Crystal record: AgInGeS4 (I-4)

The starting structure is a calculated one from the Alexandria database (agm005055978).

Method
HSE06: hybrid DFT (VASP), gave the structure
r2SCAN: meta-GGA DFT (VASP), relaxed for itself
MACE-MPA-0+D3(BJ): machine-learned potential, relaxed for itself
r2SCAN+D3(BJ): meta-GGA DFT (GPAW), at the HSE06 geometry

Computing times, on virtual CPUs of a shared Intel Xeon server
Method | k-points | One run
HSE06 (VASP) | 3×3×3 | not given
r2SCAN (VASP) | 6×6×6 | not given
r2SCAN+D3(BJ) (GPAW) | 6×6×6 | 7.1 min on 2 CPUs
TASK (GPAW) | 6×6×6 | 2.9 min on 2 CPUs
B1WC (VASP) | 3×3×3 | not given
MACE-MPA-0+D3(BJ) | n/a | under 1 s on 1 CPU
One run is the wall time to compute the 7-atom cell from scratch, at fixed geometry with those k-points, plus any analysis of its bands, orbitals and charges, which differs between methods. Semilocal runs correct the energies, forces and stresses of HSE06 (VASP) for a coarse k-mesh, and a single run's time leaves them out.

The formation energy's elemental references include the S8 molecule. The HSE06 k-mesh is coarse, which can put its gap about 0.05 eV off.

Structure
The crystal is tetragonal (I-4). Its primitive cell in POSCAR format:
AgInGeS4
1.0
-2.9684 2.9684 4.9838
2.9684 -2.9684 4.9838
2.9684 2.9684 -4.9838
S Ge Ag In
4 1 1 1
Direct
0.1382 0.6255 0.0422
0.3745 0.4167 0.5127
0.5833 0.096 0.9578
0.904 0.8618 0.4873
0.25 0.75 0.5
0 0 0
0.5 0.5 0

In has 4 S at 2.48 Å; Ag has 4 S at 2.57 Å; Ge has 4 S at 2.22 Å.

Properties
Property | Method and value
Band gap (eV) | HSE06 gives 2.78, r2SCAN gives 2.01, r2SCAN+D3(BJ) gives 2.00
Formation energy (eV/atom) | HSE06 gives −0.480, r2SCAN gives −0.515, MACE-MPA-0+D3(BJ) gives −0.459
Volume per atom (Å³) | HSE06 gives 25.09, r2SCAN gives 24.75, MACE-MPA-0+D3(BJ) gives 23.91
Bulk modulus (GPa) | MACE-MPA-0+D3(BJ) gives 35
Harmonic-mean electron mass (m_e) | r2SCAN gives 0.257

Stability
At 0 K, MACE-MPA-0+D3(BJ) finds no imaginary vibration in a supercell of 56 atoms.